Crystal record: VNiP2S6 (C2)

VNiP2S6 was modelled from VFeP2S6 (C2; itself made from VPS3 by substitution) by replacing Fe by Ni.

Structure relaxed by rVV10 in a DFT program. Also run on that structure: r2SCAN+rVV10.

Computing times, on virtual CPUs of a shared Intel Xeon (Granite Rapids) server
Method | k-points | One run
rVV10 | 6×6×4 | 2.3 min on 2 CPUs
r2SCAN+rVV10 | 6×6×4 | 5.3 min on 1 CPU
r2SCANh | 3×3×3 | 6.7 min on 2 CPUs
One run is the wall time to compute the 10-atom cell from scratch, at fixed geometry with those k-points, plus any analysis of its bands, orbitals and charges, which differs between methods.

The formation energy's elemental references include orthorhombic P and the S8 molecule. Bulk VNiP2S6 was computed with one antiparallel order, which can lower its symmetry. At its relaxed geometry under rVV10, the parallel order ends about 35 meV per magnetic atom higher, and no other order was tried. The geometry comes from the rVV10 functional, which tends to make lattice constants too large, by up to about 3%.

Monoclinic, C2 (No. 5), with a = 5.953 Å, b = 10.309 Å, c = 6.613 Å, β = 107.7°
P 4c (0.060, 0.9999, 0.174)
S 4c (0.243, 0.5016, 0.246), 4c (0.252, 0.8287, 0.246), 4c (0.256, 0.1696, 0.246)
V 2a (0, 0.3331, 0)
Ni 2a (0, 0.6673, 0)

V has 6 S at 2.51 Å; Ni has 6 S at 2.49 Å.

Property | Method and value
Band gap (eV) | rVV10 gives 0.00, r2SCAN+rVV10 gives 0.51
Formation energy (eV/atom) | rVV10 gives −0.479
Spin moment per atom (μB) | rVV10 gives 0.10, r2SCAN+rVV10 gives 0.10
Volume per atom (Å³) | rVV10 gives 19.33

It has no band gap in rVV10.